Relaxed structures from a DFT study of Re on Mo's site in MoS2 (R3m)

They can include metastable forms and reference structures, such as a clean host or a free molecule. Learned potentials proposed many of the starting structures, and made any amorphous part.

A periodic cell (Mo15ReS32, charge +1), relaxed in r2SCAN+rVV10:
48
Lattice="6.3508 -3.6667 -6.1949 0 7.3333 -6.1949 6.3508 3.6667 6.1949" pbc="T T T"
S 6.352 3.667 -7.764
Mo 6.351 1.831 -6.21
Mo 4.761 4.585 -6.211
Mo 7.942 4.584 -6.211
S 6.352 -1.85 -4.662
S 4.762 0.914 -4.656
S 7.941 0.914 -4.657
S 3.172 3.667 -4.658
S 6.351 3.667 -4.656
S 9.531 3.666 -4.657
S 1.577 6.423 -4.661
S 4.763 6.418 -4.656
S 7.94 6.418 -4.656
S 11.13 6.424 -4.662
S 4.76 -0.915 -1.571
S 7.943 -0.915 -1.57
S 3.177 1.834 -1.575
S 6.352 1.834 -1.577
S 9.526 1.834 -1.573
S 1.588 4.578 -1.569
S 4.763 4.583 -1.577
S 7.939 4.582 -1.576
S 11.114 4.578 -1.568
S 3.18 7.335 -1.569
S 6.351 7.331 -1.575
S 9.522 7.335 -1.569
Mo 3.172 0.004 -0.016
Mo 6.351 0.005 -0.018
Mo 9.531 0.004 -0.015
Mo 1.59 2.744 -0.015
Mo 4.766 2.75 -0.02
Mo 7.937 2.75 -0.02
Mo 11.113 2.744 -0.014
Mo 3.179 5.497 -0.018
Mo 6.351 5.498 -0.021
Mo 9.523 5.497 -0.018
Mo 4.771 8.251 -0.016
Mo 7.932 8.251 -0.016
S 3.183 1.836 1.542
S 6.351 1.836 1.538
S 9.52 1.837 1.543
S 4.766 4.582 1.537
S 7.937 4.582 1.537
S 6.352 7.324 1.542
S 4.776 2.757 4.634
S 7.924 2.758 4.634
S 6.351 5.484 4.636
Re 6.35 3.666 6.18

A periodic cell (Mo15ReS32, charge -1), relaxed in r2SCAN+rVV10:
48
Lattice="6.3508 -3.6667 -6.1949 0 7.3333 -6.1949 6.3508 3.6667 6.1949" pbc="T T T"
S 4.773 0.935 -7.763
S 3.202 3.673 -7.758
S 6.382 3.668 -7.746
Mo 3.201 1.85 -6.199
Mo 6.364 1.832 -6.198
Mo 1.629 4.605 -6.197
Mo 4.789 4.584 -6.197
Mo 7.965 4.605 -6.196
Re 0.188 7.257 -6.193
Mo 3.157 7.322 -6.194
Mo 6.389 7.328 -6.195
S 6.329 -1.879 -4.682
S 11.16 6.497 -4.692
S 4.775 0.936 -4.632
S 7.952 0.91 -4.639
S 3.204 3.674 -4.638
S 6.38 3.668 -4.648
S 9.555 3.691 -4.642
S 1.655 6.385 -4.569
S 4.781 6.424 -4.649
S 7.942 6.416 -4.604
S 7.943 -0.92 -1.592
S 3.174 1.834 -1.561
S 6.347 1.844 -1.554
S 9.498 1.864 -1.562
S 1.6 4.571 -1.556
S 4.77 4.591 -1.553
S 7.948 4.604 -1.56
S 3.202 7.357 -1.556
S 6.371 7.352 -1.555
S 4.781 -0.908 -1.545
S 11.159 -0.835 -1.498
S 12.681 1.787 -1.505
Mo 9.443 0.049 0.001
Mo 1.597 2.735 0.005
Mo 4.756 2.754 -0.003
Mo 7.931 2.771 0.003
Mo 11.052 2.796 -0.003
Mo 3.19 5.512 -0.003
Mo 6.362 5.518 -0.004
Mo 4.792 8.279 -0.001
S 4.77 4.592 1.547
S 6.371 7.351 1.55
S 3.18 1.837 1.563
S 6.344 1.844 1.556
S 9.502 1.868 1.563
S 7.95 4.609 1.558
S 8.003 2.717 4.571

A periodic cell (Mo15ReS32, atomic moments summing to 0.9 μB), relaxed in r2SCAN+rVV10:
48
Lattice="6.3508 -3.6667 -6.1949 0 7.3333 -6.1949 6.3508 3.6667 6.1949" pbc="T T T"
S 4.777 0.927 -7.754
S 3.193 3.674 -7.75
S 6.371 3.671 -7.748
Mo 3.196 1.843 -6.197
Mo 6.363 1.838 -6.196
Mo 1.605 4.593 -6.196
Mo 4.783 4.59 -6.195
Mo 7.953 4.6 -6.195
Re 0.081 7.312 -6.195
S 6.352 -1.851 -4.661
S 11.146 6.455 -4.665
S 4.778 0.928 -4.638
S 7.953 0.917 -4.642
S 3.192 3.675 -4.641
S 6.371 3.672 -4.642
S 9.549 3.683 -4.644
S 1.616 6.416 -4.627
S 4.778 6.424 -4.642
S 7.947 6.424 -4.627
S 1.615 -0.918 -1.569
S 4.779 -0.908 -1.553
S 7.946 -0.911 -1.568
S 3.188 1.84 -1.56
S 6.358 1.844 -1.556
S 9.522 1.852 -1.56
S 1.602 4.582 -1.553
S 4.776 4.591 -1.556
S 7.951 4.596 -1.557
S 3.197 7.349 -1.551
S 6.368 7.34 -1.559
S 11.146 -0.878 -1.527
S 0.002 1.816 -1.533
Mo 3.183 0.008 -0.001
Mo 6.371 0.003 -0.001
Mo 9.498 0.032 0
Mo 1.607 2.745 0.001
Mo 4.77 2.759 -0.003
Mo 7.944 2.763 0
Mo 11.094 2.772 -0.001
Mo 3.194 5.508 -0.002
Mo 6.362 5.511 -0.002
Mo 4.794 8.264 -0.001
S 3.192 1.841 1.559
S 6.357 1.844 1.555
S 9.523 1.853 1.56
S 4.776 4.592 1.553
S 7.951 4.599 1.555
S 6.368 7.34 1.556

A periodic cell (Mo31ReS64, charge -1), relaxed in r2SCAN+rVV10:
96
Lattice="-12.7017 0 0 -6.3508 -11 0 -6.3508 -3.6667 12.3898" pbc="T T T"
Mo -9.626 -10.959 0.002
Mo -14.311 -8.257 0.003
Mo -4.79 -8.269 0.001
Mo -11.151 -8.234 0.003
Mo -8.028 -8.203 0.003
Mo -12.713 -5.485 0.001
Mo -9.52 -5.489 0.001
Mo -6.363 -5.506 0.001
Mo -3.187 -5.491 0.001
Mo -7.934 -2.756 0
Mo -11.092 -2.727 0.002
Mo -4.762 -2.736 0
Mo -1.586 -2.72 0.001
Re -12.492 -0.112 0.004
Mo -9.547 -0.04 0.001
Mo -6.337 -0.011 0.001
S -6.405 -9.232 1.506
S -14.306 -6.412 1.549
S -1.553 -0.836 1.501
S -15.9 -9.177 1.554
S -12.731 -9.165 1.555
S -9.573 -9.147 1.558
S -11.13 -6.398 1.554
S -7.949 -6.405 1.57
S -4.777 -6.433 1.553
S -9.519 -3.667 1.556
S -6.345 -3.671 1.552
S -12.706 -3.648 1.553
S -3.168 -3.647 1.553
S -11.051 -0.961 1.642
S -7.934 -0.919 1.552
S -4.781 -0.924 1.586
S -19.056 -10.999 4.642
S -15.88 -10.998 4.642
S -12.707 -10.999 4.644
S -9.53 -10.998 4.642
S -17.471 -8.251 4.638
S -14.295 -8.251 4.64
S -7.944 -8.251 4.641
S -11.119 -8.249 4.641
S -15.883 -5.497 4.635
S -12.704 -5.498 4.639
S -9.531 -5.497 4.643
S -6.354 -5.498 4.64
S -14.293 -2.744 4.638
S -11.117 -2.749 4.642
S -7.944 -2.747 4.641
S -4.768 -2.749 4.639
Mo -15.884 -12.831 6.196
Mo -17.47 -10.083 6.195
Mo -14.295 -10.082 6.2
Mo -11.118 -10.082 6.195
Mo -7.943 -10.082 6.199
Mo -15.884 -7.33 6.191
Mo -12.707 -7.332 6.194
Mo -9.533 -7.331 6.195
Mo -6.356 -7.332 6.194
Mo -14.296 -4.582 6.19
Mo -11.119 -4.579 6.199
Mo -7.941 -4.58 6.195
Mo -4.767 -4.58 6.195
Mo -12.704 -1.833 6.196
Mo -6.353 -1.835 6.196
Mo -3.183 -1.834 6.195
S -17.47 -8.248 7.75
S -14.297 -8.246 7.749
S -15.881 -5.498 7.748
S -12.709 -5.499 7.749
S -14.295 -2.75 7.75
S -19.057 -10.999 7.753
S -15.883 -10.998 7.753
S -12.706 -11.001 7.752
S -9.531 -11.001 7.751
S -11.12 -8.249 7.751
S -7.943 -8.248 7.751
S -9.528 -5.497 7.752
S -6.354 -5.498 7.752
S -4.767 -2.751 7.756
S -11.119 -2.749 7.756
S -7.944 -2.748 7.754
S -22.25 -12.843 10.84
S -19.081 -12.831 10.84
S -15.924 -12.813 10.836
S -20.657 -10.079 10.845
S -17.48 -10.065 10.842
S -14.299 -10.073 10.824
S -11.127 -10.1 10.842
S -19.056 -7.313 10.839
S -15.871 -7.333 10.836
S -12.695 -7.337 10.84
S -9.518 -7.314 10.839
S -17.404 -4.625 10.755
S -14.284 -4.585 10.84
S -11.13 -4.589 10.808
S -12.754 -12.9 10.889
S -7.903 -4.501 10.892

A periodic cell (Mo31ReS64, atomic moments summing to 0.9 μB), relaxed in r2SCAN+rVV10:
96
Lattice="-12.7017 0 0 -6.3508 -11 0 -6.3508 -3.6667 12.3898" pbc="T T T"
Mo -9.579 -10.973 0
Mo -14.3 -8.252 0
Mo -4.769 -8.261 0
Mo -11.132 -8.241 0.001
Mo -7.987 -8.226 0.001
Mo -12.707 -5.492 0
Mo -9.521 -5.495 0
Mo -6.356 -5.501 0
Mo -3.18 -5.496 0
Mo -7.938 -2.751 -0.001
Mo -11.102 -2.75 -0.001
Mo -4.765 -2.743 -0.001
Mo -1.583 -2.738 0
Re -12.607 -0.048 0.001
Mo -9.522 -0.011 0
Mo -6.351 -0.005 0
S -6.374 -9.2 1.528
S -1.568 -0.877 1.527
S -15.884 -9.171 1.555
S -12.715 -9.165 1.554
S -9.549 -9.155 1.558
S -14.296 -6.414 1.552
S -11.12 -6.407 1.553
S -7.942 -6.412 1.561
S -4.77 -6.425 1.553
S -12.702 -3.659 1.554
S -9.522 -3.669 1.556
S -6.349 -3.668 1.553
S -3.171 -3.655 1.552
S -11.09 -0.932 1.575
S -7.935 -0.92 1.557
S -4.773 -0.919 1.567
S -19.054 -10.999 4.642
S -15.878 -10.999 4.642
S -12.703 -10.999 4.643
S -9.527 -10.999 4.642
S -17.467 -8.25 4.64
S -14.291 -8.25 4.641
S -11.116 -8.249 4.642
S -7.94 -8.25 4.642
S -15.88 -5.498 4.64
S -12.703 -5.499 4.641
S -9.528 -5.499 4.643
S -6.352 -5.499 4.642
S -14.291 -2.747 4.64
S -11.115 -2.749 4.642
S -7.94 -2.749 4.642
S -4.765 -2.749 4.641
Mo -19.054 -12.832 6.195
Mo -15.88 -12.832 6.196
Mo -17.467 -10.082 6.195
Mo -14.292 -10.082 6.197
Mo -11.116 -10.082 6.195
Mo -7.941 -10.082 6.197
Mo -15.88 -7.332 6.194
Mo -12.705 -7.332 6.194
Mo -9.529 -7.332 6.195
Mo -6.353 -7.332 6.195
Mo -14.292 -4.582 6.193
Mo -11.116 -4.582 6.196
Mo -7.94 -4.582 6.195
Mo -4.766 -4.581 6.195
Mo -6.353 -1.833 6.196
Mo -3.178 -1.833 6.195
S -17.467 -8.249 7.749
S -14.292 -8.248 7.749
S -15.879 -5.499 7.749
S -12.705 -5.499 7.749
S -14.292 -2.749 7.749
S -19.055 -10.999 7.751
S -15.88 -10.999 7.751
S -12.704 -11 7.751
S -9.528 -11 7.75
S -11.116 -8.249 7.75
S -7.941 -8.249 7.75
S -9.527 -5.498 7.751
S -6.353 -5.499 7.75
S -11.116 -2.749 7.751
S -7.941 -2.749 7.751
S -4.765 -2.749 7.751
S -22.234 -12.838 10.836
S -19.065 -12.832 10.838
S -15.9 -12.821 10.833
S -20.646 -10.081 10.839
S -17.47 -10.074 10.839
S -14.292 -10.079 10.83
S -11.12 -10.092 10.839
S -19.052 -7.326 10.837
S -15.872 -7.335 10.834
S -12.699 -7.335 10.837
S -9.521 -7.322 10.838
S -17.44 -4.598 10.816
S -14.285 -4.586 10.834
S -11.123 -4.584 10.825
S -12.724 -12.867 10.864
S -7.918 -4.543 10.864

A periodic cell (Mo31ReS64, charge +1), relaxed in r2SCAN+rVV10:
96
Lattice="-12.7017 0 0 -6.3508 -11 0 -6.3508 -3.6667 12.3898" pbc="T T T"
Mo -15.881 -10.996 0
Mo -9.522 -10.996 0.002
Mo -17.463 -8.256 0.001
Mo -7.94 -8.256 0.003
Mo -9.526 -5.5 0
Mo -6.351 -5.502 0.001
Mo -3.175 -5.5 0
Mo -14.282 -2.749 0.001
Mo -11.121 -2.749 0.001
Mo -7.94 -2.75 0.001
Mo -4.762 -2.75 0.001
Mo -6.351 -0.001 0
Re -0.001 -0.001 0.002
S -6.35 -9.184 1.55
S -1.572 -0.909 1.549
S -15.87 -9.164 1.558
S -12.702 -9.167 1.554
S -9.533 -9.163 1.56
S -14.289 -6.418 1.554
S -11.114 -6.418 1.554
S -7.939 -6.42 1.555
S -4.763 -6.42 1.555
S -12.701 -3.676 1.559
S -9.529 -3.665 1.554
S -6.351 -3.667 1.555
S -3.172 -3.665 1.554
S -11.126 -0.911 1.551
S -7.941 -0.916 1.554
S -4.76 -0.916 1.555
S -19.052 -11.001 4.641
S -15.877 -11.001 4.641
S -12.702 -11.001 4.641
S -9.526 -11.001 4.641
S -17.465 -8.251 4.641
S -14.289 -8.25 4.642
S -11.114 -8.25 4.642
S -7.939 -8.251 4.641
S -15.877 -5.5 4.641
S -12.702 -5.501 4.642
S -9.526 -5.5 4.641
S -6.351 -5.5 4.641
S -14.289 -2.751 4.641
S -11.114 -2.751 4.641
S -7.938 -2.751 4.641
S -4.763 -2.751 4.641
Mo -17.465 -10.084 6.195
Mo -14.289 -10.084 6.196
Mo -11.114 -10.084 6.196
Mo -7.939 -10.084 6.195
Mo -15.877 -7.334 6.196
Mo -12.702 -7.334 6.196
Mo -9.526 -7.334 6.196
Mo -6.351 -7.334 6.195
Mo -14.29 -4.584 6.196
Mo -11.114 -4.584 6.196
Mo -7.939 -4.584 6.195
Mo -4.763 -4.584 6.195
Mo -12.702 -1.834 6.195
Mo -9.526 -1.834 6.195
Mo -6.351 -1.834 6.195
Mo -3.176 -1.834 6.195
S -19.053 -11 7.75
S -15.877 -11.001 7.75
S -12.702 -11.001 7.751
S -9.526 -11.001 7.75
S -17.465 -8.251 7.75
S -14.29 -8.251 7.751
S -11.114 -8.251 7.751
S -7.939 -8.251 7.75
S -15.878 -5.5 7.751
S -12.702 -5.5 7.751
S -9.526 -5.5 7.751
S -6.351 -5.5 7.75
S -14.289 -2.751 7.75
S -11.114 -2.751 7.75
S -7.938 -2.751 7.751
S -4.763 -2.751 7.751
S -22.227 -12.833 10.832
S -19.052 -12.835 10.834
S -15.878 -12.833 10.833
S -12.703 -12.85 10.848
S -20.641 -10.084 10.834
S -17.464 -10.084 10.834
S -14.289 -10.088 10.838
S -11.114 -10.088 10.838
S -19.053 -7.336 10.831
S -15.881 -7.332 10.838
S -12.702 -7.334 10.838
S -9.523 -7.332 10.838
S -17.48 -4.575 10.846
S -14.293 -4.582 10.837
S -11.111 -4.582 10.838
S -7.926 -4.576 10.845
Mo -20.639 -11.917 12.388
Mo -17.466 -11.917 12.388
Mo -19.053 -9.169 12.388

A periodic cell (Mo15ReS32, charge +1), relaxed in HSE06:
48
Lattice="6.3508 -3.6667 -6.1949 0 7.3333 -6.1949 6.3508 3.6667 6.1949" pbc="T T T"
S 6.351 3.667 -7.745
Mo 6.352 1.83 -6.21
Mo 4.761 4.584 -6.211
Mo 7.942 4.584 -6.211
S 6.352 -1.85 -4.681
S 4.762 0.914 -4.676
S 7.941 0.914 -4.676
S 3.172 3.667 -4.677
S 6.351 3.667 -4.675
S 9.531 3.666 -4.676
S 1.577 6.423 -4.68
S 4.763 6.418 -4.676
S 7.94 6.418 -4.675
S 11.13 6.424 -4.681
S 4.76 -0.914 -1.552
S 7.942 -0.915 -1.551
S 3.176 1.835 -1.556
S 6.351 1.835 -1.558
S 9.525 1.834 -1.554
S 4.763 4.584 -1.557
S 7.939 4.583 -1.557
S 6.35 7.331 -1.556
S 9.522 7.336 -1.55
S 1.588 4.579 -1.55
S 11.114 4.579 -1.549
S 3.18 7.336 -1.55
Mo 3.172 0.003 -0.016
Mo 6.352 0.004 -0.018
Mo 9.531 0.003 -0.015
Mo 1.591 2.743 -0.015
Mo 4.766 2.749 -0.02
Mo 7.938 2.749 -0.02
Mo 11.113 2.743 -0.014
Mo 3.18 5.497 -0.018
Mo 6.352 5.497 -0.021
Mo 9.524 5.497 -0.018
Mo 4.771 8.25 -0.016
Mo 7.932 8.251 -0.016
S 3.183 1.836 1.523
S 6.351 1.836 1.518
S 9.52 1.837 1.524
S 4.766 4.582 1.518
S 7.937 4.582 1.518
S 6.352 7.324 1.523
S 4.776 2.758 4.653
S 7.923 2.759 4.653
S 6.35 5.484 4.655
Re 6.351 3.665 6.18

A periodic cell (Mo15ReS32, net moment 1 μB), relaxed in HSE06:
48
Lattice="6.3508 -3.6667 -6.1949 0 7.3333 -6.1949 6.3508 3.6667 6.1949" pbc="T T T"
S 6.341 -1.856 -7.696
S 4.775 0.936 -7.738
S 3.201 3.673 -7.736
S 6.372 3.672 -7.725
S 1.626 6.41 -7.737
S 4.784 6.418 -7.737
Mo 3.196 1.849 -6.197
Mo 6.363 1.835 -6.196
Mo 1.621 4.579 -6.196
Mo 4.782 4.589 -6.196
Mo 7.958 4.597 -6.195
Re 0.098 7.297 -6.196
S 6.341 -1.858 -4.694
S 4.775 0.935 -4.653
S 7.952 0.914 -4.663
S 3.201 3.672 -4.656
S 6.372 3.671 -4.664
S 9.551 3.683 -4.662
S 1.628 6.409 -4.654
S 4.784 6.418 -4.654
S 7.945 6.424 -4.654
S 11.148 6.462 -4.691
S 7.944 -0.909 -1.542
S 11.147 -0.871 -1.503
S 3.186 1.838 -1.536
S 6.355 1.842 -1.534
S 9.515 1.858 -1.539
S 1.601 4.58 -1.531
S 4.772 4.593 -1.534
S 7.95 4.603 -1.535
S 6.369 7.346 -1.535
S 3.199 7.351 -1.532
Mo 3.205 0.001 -0.001
Mo 6.359 0 -0.001
Mo 9.493 0.041 -0.001
Mo 1.602 2.744 0
Mo 4.769 2.758 -0.001
Mo 7.937 2.771 -0.001
Mo 11.077 2.79 -0.001
Mo 3.189 5.51 -0.001
Mo 6.361 5.511 -0.002
Mo 4.79 8.265 0
S 3.189 1.837 1.536
S 6.355 1.842 1.532
S 9.516 1.857 1.538
S 4.773 4.593 1.532
S 7.951 4.603 1.534
S 6.369 7.344 1.534

A periodic cell (Mo15ReS32, charge +1), relaxed in DD-RSH-CAM:
48
Lattice="6.3508 -3.6667 -6.1949 0 7.3333 -6.1949 6.3508 3.6667 6.1949" pbc="T T T"
S 6.351 3.667 -7.744
Mo 6.352 1.83 -6.21
Mo 4.761 4.584 -6.211
Mo 7.942 4.584 -6.211
S 6.352 -1.85 -4.681
S 4.762 0.914 -4.676
S 7.941 0.914 -4.676
S 3.172 3.667 -4.677
S 6.351 3.667 -4.676
S 9.531 3.666 -4.677
S 1.577 6.423 -4.68
S 4.763 6.418 -4.676
S 7.94 6.418 -4.675
S 11.13 6.424 -4.682
S 4.76 -0.914 -1.552
S 7.942 -0.915 -1.551
S 3.176 1.835 -1.555
S 6.351 1.835 -1.558
S 9.525 1.834 -1.554
S 4.763 4.584 -1.557
S 7.939 4.583 -1.557
S 6.35 7.332 -1.556
S 1.588 4.579 -1.549
S 11.114 4.579 -1.549
S 3.18 7.336 -1.549
S 9.521 7.336 -1.55
Mo 3.172 0.003 -0.016
Mo 6.352 0.004 -0.018
Mo 9.531 0.003 -0.015
Mo 1.591 2.743 -0.015
Mo 4.766 2.749 -0.02
Mo 7.938 2.749 -0.02
Mo 11.113 2.743 -0.014
Mo 3.18 5.497 -0.018
Mo 6.352 5.497 -0.021
Mo 9.524 5.497 -0.018
Mo 4.771 8.25 -0.016
Mo 7.932 8.251 -0.016
S 3.183 1.836 1.522
S 6.351 1.836 1.518
S 9.52 1.837 1.524
S 4.766 4.582 1.517
S 7.937 4.582 1.517
S 6.352 7.324 1.523
S 4.776 2.758 4.654
S 7.923 2.759 4.654
S 6.35 5.484 4.656
Re 6.351 3.665 6.18

A periodic cell (Mo15ReS32, net moment 1 μB), relaxed in DD-RSH-CAM:
48
Lattice="6.3508 -3.6667 -6.1949 0 7.3333 -6.1949 6.3508 3.6667 6.1949" pbc="T T T"
S 6.342 -1.854 -7.697
S 4.775 0.935 -7.737
S 3.201 3.672 -7.735
S 6.372 3.672 -7.725
S 1.626 6.41 -7.736
S 4.784 6.418 -7.736
Mo 3.196 1.848 -6.197
Mo 6.363 1.835 -6.196
Mo 1.62 4.579 -6.196
Mo 4.782 4.589 -6.196
Mo 7.958 4.597 -6.195
Re 0.094 7.3 -6.196
S 6.342 -1.856 -4.692
S 4.776 0.934 -4.654
S 7.952 0.914 -4.663
S 3.201 3.672 -4.657
S 6.372 3.671 -4.664
S 9.551 3.683 -4.663
S 1.627 6.41 -4.656
S 4.784 6.418 -4.655
S 7.945 6.424 -4.654
S 11.146 6.46 -4.69
S 7.944 -0.909 -1.542
S 11.145 -0.873 -1.504
S 3.187 1.838 -1.536
S 6.355 1.843 -1.534
S 9.516 1.858 -1.538
S 1.601 4.581 -1.531
S 4.773 4.593 -1.534
S 7.95 4.603 -1.535
S 6.368 7.345 -1.535
S 3.199 7.35 -1.532
Mo 3.205 0.002 -0.001
Mo 6.36 0 -0.001
Mo 9.494 0.04 -0.001
Mo 1.603 2.744 0
Mo 4.769 2.758 -0.001
Mo 7.937 2.77 -0.001
Mo 11.079 2.788 -0.001
Mo 3.189 5.51 -0.001
Mo 6.361 5.511 -0.002
Mo 4.79 8.265 0
S 3.189 1.837 1.536
S 6.355 1.842 1.532
S 9.517 1.857 1.537
S 4.773 4.593 1.532
S 7.951 4.603 1.533
S 6.369 7.344 1.534

A periodic cell (Mo15ReS32, charge -1), relaxed in HSE06:
48
Lattice="6.3508 -3.6667 -6.1949 0 7.3333 -6.1949 6.3508 3.6667 6.1949" pbc="T T T"
S 4.768 0.956 -7.753
S 1.676 6.381 -7.786
S 3.208 3.675 -7.739
S 6.38 3.668 -7.728
S 4.788 6.415 -7.736
Mo 6.361 1.832 -6.198
Mo 3.197 1.862 -6.199
Mo 1.642 4.596 -6.196
Mo 4.791 4.585 -6.197
Mo 7.96 4.602 -6.197
Re 0.211 7.238 -6.193
Mo 3.198 7.308 -6.195
Mo 6.357 7.328 -6.197
S 6.313 -1.887 -4.715
S 7.945 0.907 -4.661
S 3.21 3.674 -4.656
S 6.379 3.668 -4.666
S 9.554 3.691 -4.663
S 4.789 6.413 -4.656
S 11.166 6.5 -4.715
S 4.769 0.956 -4.642
S 1.679 6.379 -4.603
S 7.927 6.417 -4.636
S 7.926 -0.916 -1.562
S 11.166 -0.833 -1.477
S 3.174 1.832 -1.532
S 6.343 1.844 -1.531
S 12.666 1.781 -1.477
S 9.5 1.864 -1.533
S 1.595 4.569 -1.532
S 4.767 4.594 -1.531
S 7.944 4.61 -1.534
S 3.204 7.359 -1.532
S 6.37 7.356 -1.532
Mo 9.444 0.028 -0.002
Mo 1.587 2.736 0.004
Mo 4.758 2.754 0
Mo 7.926 2.774 0.001
Mo 11.058 2.833 -0.003
Mo 3.186 5.51 -0.001
Mo 6.359 5.521 -0.001
Mo 4.791 8.279 0.001
S 3.178 1.831 1.536
S 6.343 1.842 1.533
S 9.504 1.863 1.53
S 4.767 4.595 1.53
S 7.946 4.612 1.533
S 6.372 7.355 1.532

A periodic cell (Mo15ReS32, charge -1), relaxed in DD-RSH-CAM:
48
Lattice="6.3508 -3.6667 -6.1949 0 7.3333 -6.1949 6.3508 3.6667 6.1949" pbc="T T T"
S 4.77 0.945 -7.751
S 1.68 6.376 -7.789
S 3.212 3.671 -7.737
S 6.385 3.665 -7.725
S 4.792 6.415 -7.733
Mo 6.362 1.825 -6.198
Mo 3.205 1.856 -6.199
Mo 1.645 4.594 -6.196
Mo 4.795 4.584 -6.197
Mo 7.966 4.604 -6.196
Re 0.223 7.238 -6.193
Mo 3.197 7.305 -6.195
Mo 6.366 7.325 -6.196
S 6.304 -1.89 -4.718
S 7.947 0.903 -4.661
S 3.214 3.669 -4.658
S 6.384 3.665 -4.669
S 9.559 3.692 -4.662
S 4.794 6.412 -4.658
S 11.166 6.51 -4.72
S 4.772 0.945 -4.645
S 1.684 6.374 -4.599
S 7.937 6.421 -4.638
S 7.936 -0.913 -1.56
S 11.167 -0.823 -1.472
S 3.171 1.83 -1.531
S 6.336 1.844 -1.531
S 12.657 1.778 -1.474
S 9.486 1.873 -1.541
S 1.596 4.565 -1.532
S 4.766 4.594 -1.531
S 7.942 4.614 -1.533
S 3.208 7.36 -1.532
S 6.37 7.359 -1.532
Mo 9.443 0.062 -0.002
Mo 1.582 2.732 0.004
Mo 4.753 2.755 -0.001
Mo 7.918 2.776 0.001
Mo 11.029 2.817 -0.003
Mo 3.186 5.511 -0.002
Mo 6.357 5.523 -0.001
Mo 4.793 8.286 0.001
S 3.176 1.829 1.535
S 6.336 1.842 1.533
S 9.49 1.872 1.536
S 4.766 4.595 1.53
S 7.944 4.616 1.532
S 6.371 7.357 1.532
